Trigonal MnFeNi2Ge2 from first principles

MnFeNi2Ge2 was modelled from FeNiGe (P63/mmc) by making a 1 + 1 superlattice of Fe and Mn (0001) planes (on the ordered crystal's own axes).

How was it computed?
GPAW relaxed the cell in PBE, with GPAW's PBE PAW data sets, plane waves to 600 eV, Gaussian smearing of 0.1 eV. That geometry also served for r2SCAN (VASP). A copy was also relaxed with the machine-learned potential PET-OMat-S.

Computing times, on virtual CPUs of a shared server
Method | k-points | One run
PBE (GPAW) | 10×10×7 | 2.3 min on 8 CPUs
r2SCAN (VASP) | 10×10×7 | not given
PET-OMat-S | n/a | under 1 s on 1 CPU
One run is the wall time to compute the 6-atom cell from scratch, at fixed geometry with those k-points, plus any analysis of its bands, orbitals and charges, which differs between methods.

The density of states is a broadened average over interpolated bands, and can be 20% or more from the value at the Fermi level itself. The formation energy's elemental references include antiferromagnetic fcc Mn. The spins were started parallel, and another order may lie lower.

Where are the atoms?
data_MnFeNi2Ge2
_symmetry_space_group_name_H-M 'P-3m1'
_symmetry_Int_Tables_number 164
_cell_length_a 4.076
_cell_length_b 4.076
_cell_length_c 5.189
_cell_angle_alpha 90
_cell_angle_beta 90
_cell_angle_gamma 120
loop_
_atom_site_label
_atom_site_fract_x
_atom_site_fract_y
_atom_site_fract_z
Mn1 0 0 0.5
Fe1 0 0 0
Ni1 0.3333 0.6667 0.2588
Ge1 0.6667 0.3333 0.2363

What does the calculation predict?
Property | PBE | PET-OMat-S | r2SCAN
Formation energy (eV/atom) | −0.194 | −0.203 | n/a
Spin moment per atom (μB) | 0.87 | n/a | 1.07
Volume per atom (Å³) | 12.44 | 12.32 | n/a
Bulk modulus (GPa) | n/a | 125 | n/a
Density of states within 0.4 eV of E_F (states/eV per atom) | 0.78 | n/a | 0.55

It has no band gap in PBE, and the states at the Fermi level are mainly Fe d, Ni d and Mn d.

What has been measured?
A sample of this composition has been made, with a cell that fits P63/mmc (Mitsiuk et al., 2023).

What is known of its stability?
At 0 K, PET-OMat-S finds no imaginary vibration in a supercell of 48 atoms.